Relaxed structures: CoCu

In CoCu at 10 GPa, every Cu atom was replaced by Ru, Pd or Pt. Each began in the structure of CoCu, and the atoms and the lattice relaxed at 10 GPa within its symmetry.

CoCu (R-3m), at 10 GPa, spin-polarized, relaxed in r2SCAN-L (VASP):
{"group": "R-3m", "cell": {"a": 2.444, "c": 12.474}, "sites": [["Co", "3a", 0, 0, 0], ["Cu", "3b", 0, 0, 0.5]]}

CoPd (R-3m), at 10 GPa, spin-polarized, relaxed in r2SCAN (VASP):
{"group": "R-3m", "cell": {"a": 2.621, "c": 12.646}, "sites": [["Co", "3a", 0, 0, 0], ["Pd", "3b", 0, 0, 0.5]]}

CoPd (R-3m), at 10 GPa, spin-polarized, relaxed in PBEsol (VASP):
{"group": "R-3m", "cell": {"a": 2.599, "c": 12.514}, "sites": [["Co", "3a", 0, 0, 0], ["Pd", "3b", 0, 0, 0.5]]}

CoPd (R-3m), at 10 GPa, spin-polarized, relaxed in r2SCAN-L (VASP):
{"group": "R-3m", "cell": {"a": 2.628, "c": 12.683}, "sites": [["Co", "3a", 0, 0, 0], ["Pd", "3b", 0, 0, 0.5]]}

CoPt (R-3m), at 10 GPa, spin-polarized, relaxed in r2SCAN (VASP):
{"group": "R-3m", "cell": {"a": 2.654, "c": 12.688}, "sites": [["Co", "3a", 0, 0, 0], ["Pt", "3b", 0, 0, 0.5]]}

CoPt (R-3m), at 10 GPa, spin-polarized, relaxed in PBEsol (VASP):
{"group": "R-3m", "cell": {"a": 2.634, "c": 12.57}, "sites": [["Co", "3a", 0, 0, 0], ["Pt", "3b", 0, 0, 0.5]]}

CoPt (R-3m), at 10 GPa, spin-polarized, relaxed in r2SCAN-L (VASP):
{"group": "R-3m", "cell": {"a": 2.665, "c": 12.723}, "sites": [["Co", "3a", 0, 0, 0], ["Pt", "3b", 0, 0, 0.5]]}
